Relaxed structures: Mo2CoS4

Films of Mo2CoS4 were cut with (001), (010), (100) or (110) faces. Each has the bulk's composition, and bare surfaces. The in-plane lattice was held at the bulk's, and all atoms relaxed.

The (010) surface of Mo2CoS4 (C2/m), 8.0 Å film, relaxed in PBE:
35
Lattice="11.2756 0 0 -0.39 5.907 0 0 0 19.4045" pbc="T T F"
S 6.922 1.372 6.244
S 3.964 4.535 6.244
S 1.45 0.816 6.333
S 9.436 5.091 6.333
Mo 2.615 2.78 6.948
Co 5.443 2.954 6.908
Mo 8.271 3.127 6.948
Co 0 0 7.953
S 10.036 2.038 8.046
S 0.849 3.869 8.046
Mo 8.331 0.371 8.081
Mo 2.555 5.536 8.081
S 4.19 1.782 8.181
S 6.696 4.125 8.181
S 1.342 0.853 9.702
S 6.752 1.109 9.702
Mo 8.482 2.705 9.702
Co 5.443 2.954 9.702
Mo 2.403 3.203 9.702
S 4.133 4.798 9.702
S 9.544 5.054 9.702
S 4.19 1.782 11.224
S 6.696 4.125 11.224
Mo 8.331 0.371 11.323
Mo 2.555 5.536 11.323
S 10.036 2.038 11.358
S 0.849 3.869 11.358
Co 0 0 11.451
Mo 2.615 2.78 12.456
Co 5.443 2.954 12.497
Mo 8.271 3.127 12.456
S 1.45 0.816 13.071
S 9.436 5.091 13.071
S 6.922 1.372 13.16
S 3.964 4.535 13.16

The (110) surface of Mo2CoS4 (C2/m), 9.2 Å film, relaxed in PBE:
21
Lattice="5.9199 0 0 -2.5885 5.849 0 0 0 21.4275" pbc="T T F"
S -1.769 4.938 6.379
S 1.766 2.232 6.857
Mo 0.106 3.783 7.266
Co 0.122 0.858 7.697
S 1.218 5.747 7.919
Mo 2.807 3.994 8.323
S -0.94 2.556 8.83
S -1.764 5.706 9.56
Mo 0.494 4.592 9.919
S 2.044 2.851 10.281
Co 0 1.753 10.714
S 3.876 0.656 11.146
Mo 2.838 4.763 11.509
S -0.824 3.649 11.868
S 0.94 0.95 12.598
Mo 0.524 5.361 13.105
S 2.114 3.609 13.509
Co -0.122 2.649 13.73
Mo 3.225 5.572 14.162
S 4.154 1.274 14.571
S -0.819 4.418 15.048
